Relaxed structures: LiAgCl2

One point defect at a time was put into strained LiAgCl2: Ag vacancy; Cl interstitial; H interstitial. The perfect cell has 32 atoms. Its lattice was held, and the atoms relaxed.

LiAgCl2 (Pmn21), under +0.5% of biaxial strain in the (001) plane, relaxed in PBE:
{"group": "Pmn2_1", "cell": {"a": 4.095, "b": 7.238, "c": 6.544}, "sites": [["Ag", "2a", 0, 0.8947, 0.4238], ["Cl", "2a", 0, 0.5568, 0.2977], ["Cl", "2a", 0, 0.8963, 0.8277], ["Li", "2a", 0, 0.5802, 0.9296]]}

A neutral Ag vacancy in LiAgCl2 (Pmn21), under +0.5% of biaxial strain in the (001) plane, 32-atom cell, relaxed in PBE:
31
Lattice="0 7.2376 6.5439 0 -7.2376 6.5439 8.1894 0 6.5439" pbc="T T T"
Cl 0 -0.756 1.233
Ag 0 -0.618 3.912
Cl 2.11 0.722 4.479
Cl 0 -3.138 4.568
Cl 0 3.9 4.604
Ag 6.197 0.617 6.876
Li 0 4.164 6.908
Li 0 -3.086 7.014
Li 4.061 -3.064 6.981
Ag 1.985 0.69 7.2
Cl 0 -0.784 7.629
Cl 4.116 -0.718 7.697
Cl 2.053 -4.128 7.825
Cl 6.136 3.109 7.825
Cl 2.074 3.196 7.837
Li 1.992 -4.171 10.272
Li 6.131 -4.136 10.262
Li 2.058 3.101 10.262
Li 6.197 3.066 10.272
Ag 3.965 -0.641 10.38
Ag 4.224 6.597 10.38
Cl 6.197 -6.41 10.883
Cl 1.992 0.827 10.883
Cl 6.08 0.722 11.023
Cl 4.081 -3.127 11.104
Cl 4.108 4.111 11.104
Ag 1.993 0.617 13.42
Li 4.128 -3.064 13.525
Ag 6.205 0.69 13.744
Cl 4.073 -0.718 14.241
Cl 6.115 3.196 14.38

A neutral Cl interstitial in LiAgCl2 (Pmn21), under +0.5% of biaxial strain in the (001) plane, 32-atom cell, spin-polarized, relaxed in PBE:
33
Lattice="0 7.2376 6.5439 0 -7.2376 6.5439 8.1894 0 6.5439" pbc="T T T"
Cl 0.014 -1.178 1.151
Cl 2.236 0.518 4.252
Cl 0.073 3.856 4.562
Ag 6.076 0.148 6.589
Ag 2.286 0.665 6.857
Li 0.054 3.839 6.95
Li 0.128 -3.016 6.972
Li 4.245 -3.09 7.073
Ag 1.382 -6.292 7.278
Cl 0.122 -0.688 7.523
Cl 4.14 -0.851 7.854
Cl 2.104 3.04 7.859
Cl 2.26 -3.954 7.96
Ag 4.127 6.129 9.829
Ag 0.058 -0.989 10.15
Li 6.109 3.006 10.228
Li 2.163 -4.33 10.308
Li 6.174 -4.273 10.305
Ag 8.135 -0.722 10.326
Li 1.994 2.967 10.299
Ag 3.92 -0.698 10.541
Cl 1.824 0.72 11.014
Cl 6.102 0.714 10.961
Cl 8.179 -3.206 11.117
Cl 4.13 -3.231 11.199
Cl 3.966 3.951 11.292
Li 3.802 -2.773 13.505
Ag 6.086 0.575 13.64
Cl 3.619 -0.318 13.883
Cl 7.368 -5.099 14.191
Cl 6.2 3.059 14.435
Cl 5.625 -2.755 14.97
Cl 6.093 0.562 17.184

A neutral H interstitial in LiAgCl2 (Pmn21), under +0.5% of biaxial strain in the (001) plane, 32-atom cell, spin-polarized, relaxed in PBE:
33
Lattice="0 7.2376 6.5439 0 -7.2376 6.5439 8.1894 0 6.5439" pbc="T T T"
H 1.985 -1.559 3.185
Ag 0.424 -0.838 3.575
Cl 1.985 1.053 4.647
Ag 5.95 0.692 6.833
Li 4.055 -3.138 6.927
Ag 1.985 0.731 7.283
Cl 8.057 -0.748 7.482
Cl 4.017 -0.864 7.647
Cl 1.985 -4.121 7.774
Cl 6.053 3.096 7.766
Cl 1.985 3.239 7.84
Ag 3.546 6.399 10.119
Li 6.003 -4.327 10.177
Li 1.985 -4.052 10.188
Li 6.157 2.91 10.177
Ag 4.17 -0.689 10.309
Li 1.985 3.057 10.25
Cl 5.745 -6.691 10.746
Cl 6.415 0.547 10.746
Cl 1.985 0.696 10.791
Cl 4.06 -3.176 11.047
Cl 8.1 4.061 11.047
Cl 8.035 -3.335 11.08
Cl 4.125 3.903 11.08
Ag 6.21 0.692 13.377
Li 4.04 -3.074 13.454
Li 8.105 -3.138 13.471
Ag 1.985 0.68 13.453
Li 8.12 4.163 13.454
Cl 4.103 -0.748 14.026
Cl 8.143 -0.864 14.191
Cl 6.107 3.096 14.31
Ag 7.99 -0.689 16.853
